Relaxed structures: CoPt3

Films of CoPt3 with (11-20) faces were cut to different thicknesses. Each has the bulk's composition, and bare surfaces. Indices refer to the conventional cell of the ordered crystal (R-3m). On the cubic axes of the simpler crystal in which Co and Pt aren't told apart, (11-20) is of the type {110}. The in-plane lattice was held at the bulk's, and all atoms relaxed.

CoPt3 (R-3m), spin-polarized, relaxed in r2SCAN:
{"group": "R-3m", "cell": {"a": 2.728, "c": 26.864}, "sites": [["Co", "3a", 0, 0, 0], ["Pt", "3b", 0, 0, 0.5], ["Pt", "6c", 0, 0, 0.2563]]}

The (11-20) surface of CoPt3 (R-3m), 4.1 Å film, spin-polarized, relaxed in r2SCAN:
12
Lattice="9.0922 0.0148 0 -0.8263 4.6528 0 0 0 15.7168" pbc="T T F"
Pt 4.546 0.007 6.555
Pt 1.94 1.146 6.568
Pt 6.326 3.521 6.568
Co -0.413 2.326 6.702
Co 0 0 7.858
Pt 6.728 1.21 7.858
Pt 4.133 2.334 7.858
Pt 1.538 3.458 7.858
Co -0.413 2.326 9.015
Pt 1.94 1.146 9.149
Pt 6.326 3.521 9.149
Pt 4.546 0.007 9.162

The (11-20) surface of CoPt3 (R-3m), 4.1 Å film, spin-polarized, relaxed in PBEsol:
12
Lattice="8.9708 0 0 -0.8228 4.6332 0 0 0 15.7168" pbc="T T F"
Pt 4.485 0 6.543
Pt 1.907 1.136 6.562
Pt 6.241 3.497 6.562
Co -0.411 2.317 6.732
Co 0 0 7.858
Pt 6.611 1.183 7.858
Pt 4.074 2.317 7.858
Pt 1.537 3.45 7.858
Co -0.411 2.317 8.984
Pt 4.485 0 9.174
Pt 1.907 1.136 9.155
Pt 6.241 3.497 9.155

The (11-20) surface of CoPt3 (R-3m), 5.4 Å film, spin-polarized, relaxed in r2SCAN:
16
Lattice="9.0922 0.0148 0 -0.8263 4.6528 0 0 0 17.0752" pbc="T T F"
Pt 4.546 0.007 6.541
Pt 1.881 1.192 6.581
Pt 6.385 3.476 6.581
Co -0.413 2.326 6.831
Pt 6.703 1.144 7.728
Pt 4.133 2.334 7.75
Pt 1.563 3.523 7.728
Co 0 0 7.787
Pt 4.546 0.007 9.326
Pt 1.976 1.197 9.347
Co -0.413 2.326 9.288
Pt 6.29 3.471 9.347
Co 0 0 10.244
Pt 6.799 1.149 10.495
Pt 4.133 2.334 10.535
Pt 1.467 3.518 10.495

The (11-20) surface of CoPt3 (R-3m), 5.4 Å film, spin-polarized, relaxed in PBEsol:
16
Lattice="8.9708 0 0 -0.8228 4.6332 0 0 0 17.0752" pbc="T T F"
Pt 4.485 0 6.557
Pt 1.877 1.18 6.583
Pt 6.271 3.454 6.583
Co -0.411 2.317 6.858
Co 0 0 7.826
Pt 6.611 1.132 7.754
Pt 4.074 2.317 7.76
Pt 1.537 3.501 7.754
Co -0.411 2.317 9.249
Pt 4.485 0 9.315
Pt 1.948 1.184 9.322
Pt 6.2 3.449 9.322
Co 0 0 10.217
Pt 6.682 1.137 10.492
Pt 4.074 2.317 10.518
Pt 1.466 3.496 10.492

The (11-20) surface of CoPt3 (R-3m), 6.8 Å film, spin-polarized, relaxed in r2SCAN:
20
Lattice="9.0922 0.0148 0 -0.8263 4.6528 0 0 0 18.4337" pbc="T T F"
Pt 4.546 0.007 6.578
Pt 1.893 1.163 6.577
Pt 6.373 3.505 6.577
Co -0.413 2.326 6.822
Pt 6.72 1.178 7.769
Pt 4.133 2.334 7.753
Pt 1.546 3.489 7.769
Co 0 0 7.884
Pt 4.546 0.007 9.217
Pt 1.926 1.152 9.217
Co -0.413 2.326 9.217
Pt 6.34 3.515 9.217
Co 0 0 10.55
Pt 6.72 1.178 10.665
Pt 4.133 2.334 10.68
Pt 1.546 3.489 10.665
Co -0.413 2.326 11.611
Pt 4.546 0.007 11.856
Pt 1.893 1.163 11.857
Pt 6.373 3.505 11.857

The (11-20) surface of CoPt3 (R-3m), 6.8 Å film, spin-polarized, relaxed in PBEsol:
20
Lattice="8.9708 0 0 -0.8228 4.6332 0 0 0 18.4337" pbc="T T F"
Pt 4.485 0 6.575
Pt 1.882 1.152 6.59
Pt 6.266 3.482 6.59
Co -0.411 2.317 6.827
Pt 6.626 1.163 7.782
Pt 4.074 2.317 7.771
Pt 1.522 3.47 7.782
Co 0 0 7.896
Pt 4.485 0 9.217
Pt 1.911 1.146 9.217
Co -0.411 2.317 9.217
Pt 6.237 3.487 9.217
Co 0 0 10.537
Pt 6.626 1.163 10.651
Pt 4.074 2.317 10.663
Pt 1.522 3.47 10.651
Co -0.411 2.317 11.607
Pt 1.882 1.152 11.844
Pt 6.266 3.482 11.844
Pt 4.485 0 11.858

The (11-20) surface of CoPt3 (R-3m), 8.2 Å film, spin-polarized, relaxed in r2SCAN:
24
Lattice="9.0922 0.0148 0 -0.8263 4.6528 0 0 0 19.7921" pbc="T T F"
Pt 4.546 0.007 6.55
Pt 1.909 1.177 6.565
Pt 6.357 3.49 6.565
Co -0.413 2.326 6.836
Pt 6.726 1.167 7.793
Pt 4.133 2.334 7.794
Pt 1.54 3.5 7.793
Co 0 0 7.858
Pt 4.546 0.007 9.209
Pt 1.912 1.151 9.213
Pt 6.354 3.517 9.213
Co -0.413 2.326 9.262
Co 0 0 10.53
Pt 6.768 1.19 10.579
Pt 4.133 2.334 10.584
Pt 1.498 3.477 10.579
Co -0.413 2.326 11.934
Pt 4.546 0.007 11.998
Pt 1.953 1.174 11.999
Pt 6.313 3.494 11.999
Co 0 0 12.956
Pt 6.77 1.164 13.227
Pt 4.133 2.334 13.242
Pt 1.496 3.504 13.227

The (11-20) surface of CoPt3 (R-3m), 8.2 Å film, spin-polarized, relaxed in PBEsol:
24
Lattice="8.9708 0 0 -0.8228 4.6332 0 0 0 19.7921" pbc="T T F"
Pt 4.485 0 6.558
Pt 1.89 1.163 6.578
Pt 6.258 3.47 6.578
Co -0.411 2.317 6.844
Pt 6.622 1.152 7.794
Pt 4.074 2.317 7.786
Pt 1.526 3.481 7.794
Co 0 0 7.857
Pt 4.485 0 9.237
Pt 1.889 1.136 9.234
Co -0.411 2.317 9.235
Pt 6.259 3.497 9.234
Co 0 0 10.557
Pt 6.67 1.181 10.558
Pt 4.074 2.317 10.555
Pt 1.478 3.452 10.558
Co -0.411 2.317 11.935
Pt 4.485 0 12.006
Pt 1.937 1.164 11.999
Pt 6.211 3.469 11.999
Co 0 0 12.948
Pt 6.669 1.154 13.214
Pt 4.074 2.317 13.234
Pt 1.479 3.48 13.214
